Relaxed structures: MnCo

Films of MnCo with (10-10) faces were cut to different thicknesses. Each has the bulk's composition, and bare surfaces. The in-plane lattice was held at the bulk's, and all atoms relaxed.

MnCo (P-3m1), relaxed in PBEsol:
{"group": "P-3m1", "cell": {"a": 2.44, "c": 7.806}, "sites": [["Co", "2d", "1/3", "2/3", 0.6279], ["Mn", "2d", "1/3", "2/3", 0.1253]]}

MnCo (P-3m1), relaxed in r2SCAN:
{"group": "P-3m1", "cell": {"a": 2.445, "c": 7.832}, "sites": [["Co", "2d", "1/3", "2/3", 0.6278], ["Mn", "2d", "1/3", "2/3", 0.1245]]}

The (10-10) surface of MnCo (P-3m1), 4.2 Å film, spin-polarized, relaxed in PBEsol (doubtful):
8
Lattice="2.4403 0 0 0 7.8066 0 0 0 15.8181" pbc="T T F"
Co 1.22 2.939 6.56
Mn 1.22 6.831 6.608
Mn 0 1.005 7.148
Co 0 4.868 7.188
Co 0 2.939 8.63
Mn 0 6.801 8.67
Mn 1.22 0.976 9.21
Co 1.22 4.868 9.259

The (10-10) surface of MnCo (P-3m1), 4.2 Å film, spin-polarized, relaxed in r2SCAN (doubtful):
8
Lattice="2.4449 0 0 0 7.8314 0 0 0 15.8181" pbc="T T F"
Mn 1.222 6.679 6.046
Co 1.222 3.075 6.341
Mn 0 1.043 7.153
Co 0 4.875 7.235
Co 0 2.956 8.583
Mn 0 6.788 8.665
Co 1.222 4.756 9.478
Mn 1.222 1.153 9.772

The (10-10) surface of MnCo (P-3m1), 6.3 Å film, spin-polarized, relaxed in PBEsol (doubtful):
12
Lattice="2.4403 0 0 0 7.8066 0 0 0 17.9317" pbc="T T F"
Mn 1.22 6.86 6.524
Co 1.22 2.921 6.565
Mn 0 0.972 7.193
Co 0 4.872 7.17
Co 0 2.923 8.63
Mn 0 6.874 8.626
Mn 1.22 0.933 9.306
Co 1.22 4.884 9.302
Mn 1.22 6.834 10.739
Co 1.22 2.935 10.762
Mn 0 0.946 11.408
Co 0 4.886 11.366

The (10-10) surface of MnCo (P-3m1), 8.5 Å film, spin-polarized, relaxed in PBEsol (doubtful):
16
Lattice="2.4403 0 0 0 7.8066 0 0 0 20.0452" pbc="T T F"
Co 1.22 2.951 6.549
Mn 1.22 6.84 6.531
Mn 0 0.994 7.153
Co 0 4.887 7.185
Co 0 2.925 8.607
Mn 0 6.849 8.615
Mn 1.22 0.969 9.282
Co 1.22 4.903 9.307
Co 1.22 2.903 10.738
Mn 1.22 6.838 10.763
Mn 0 0.957 11.43
Co 0 4.881 11.439
Co 0 2.92 12.86
Mn 0 6.813 12.892
Mn 1.22 0.967 13.514
Co 1.22 4.856 13.496

The (10-10) surface of MnCo (P-3m1), 10.6 Å film, spin-polarized, relaxed in PBEsol (doubtful):
20
Lattice="2.4403 0 0 0 7.8066 0 0 0 22.1588" pbc="T T F"
Co 1.22 2.935 6.546
Mn 1.22 6.844 6.508
Mn 0 0.985 7.158
Co 0 4.874 7.179
Co 0 2.921 8.61
Mn 0 6.855 8.605
Mn 1.22 0.947 9.286
Co 1.22 4.899 9.305
Co 1.22 2.914 10.724
Mn 1.22 6.829 10.736
Mn 0 0.978 11.423
Co 0 4.892 11.435
Co 0 2.907 12.854
Mn 0 6.859 12.873
Co 1.22 4.885 13.548
Mn 1.22 0.951 13.554
Co 1.22 2.932 14.979
Mn 1.22 6.822 15.001
Co 0 4.871 15.613
Mn 0 0.962 15.651
